Relaxed structures: Co2Si

In Co2Si at 16 GPa, every Si atom was replaced by Ge or In. Each began in the structure of Co2Si, and the atoms and the lattice relaxed at 16 GPa within its symmetry.

Co2Ge (P63/mmc), at 16 GPa, relaxed in PBEsol (Quantum ESPRESSO):
{"group": "P6_3/mmc", "cell": {"a": 3.873, "c": 4.811}, "sites": [["Co", "2a", 0, 0, 0], ["Co", "2c", "1/3", "2/3", 0.25], ["Ge", "2d", "1/3", "2/3", 0.75]]}

Co2In (P63/mmc), at 16 GPa, spin-polarized, relaxed in PBEsol (Quantum ESPRESSO):
{"group": "P6_3/mmc", "cell": {"a": 4.172, "c": 4.904}, "sites": [["Co", "2a", 0, 0, 0], ["Co", "2c", "1/3", "2/3", 0.25], ["In", "2d", "1/3", "2/3", 0.75]]}
